Crystal record: Al2SnO5 (P-1)

The starting structure is that of Al2SiO5 (P-1), with Si replaced by Sn.

How was it computed?
GPAW relaxed the cell in PBE, with GPAW's PBE PAW data sets, plane waves to 800 eV, Gaussian smearing of 0.02 eV. A copy was also relaxed with the machine-learned potential SevenNet-l3i5.

Computing times, on virtual CPUs of a shared server
Method | k-points | One run
PBE (GPAW) | 4×3×3 | 3.9 min on 16 CPUs
SevenNet-l3i5 | n/a | 3.5 s on 1 CPU
One run is the wall time to compute the 32-atom cell from scratch, at fixed geometry with those k-points, plus any analysis of its bands, orbitals and charges, which differs between methods.

What does the calculation predict?
Property | PBE | SevenNet-l3i5
Band gap (eV) | 2.31 | n/a
Formation energy (eV/atom) | −2.359 | −2.395
Volume per atom (Å³) | 11.00 | 10.95
Harmonic-mean electron mass (m_e) | 0.342 | n/a

In PBE the gap is nearly direct; the valence edge is mainly O p; the conduction edge is mainly O s, Sn s and O p. The force field rigid-ion Morse has no result, as it relaxes the parent to another structure.

Where are the atoms?
Triclinic, P-1 (No. 2), with a = 5.830 Å, b = 7.566 Å, c = 8.487 Å, α = 73.6°, β = 89.3°, γ = 78.8°
O 2i (0.762, 0.470, 0.262), 2i (0.255, 0.470, 0.256), 2i (0.569, 0.288, 0.072), 2i (0.540, 0.284, 0.535), 2i (0.368, 0.108, 0.370), 2i (0.333, 0.099, 0.827), 2i (0.125, 0.899, 0.125), 2i (0.826, 0.109, 0.324), 2i (0.071, 0.273, 0.528), 2i (0.042, 0.276, 0.086)
Al 2i (0.845, 0.100, 0.098), 2i (0.356, 0.097, 0.604), 2i (0.055, 0.279, 0.306), 2i (0.550, 0.303, 0.299)
Sn 2i (0.197, 0.696, 0.336), 2i (0.705, 0.694, 0.066)

Al has 6 O at 1.87 to 2.01 Å; Sn has 4 O at 1.95 to 1.99 Å.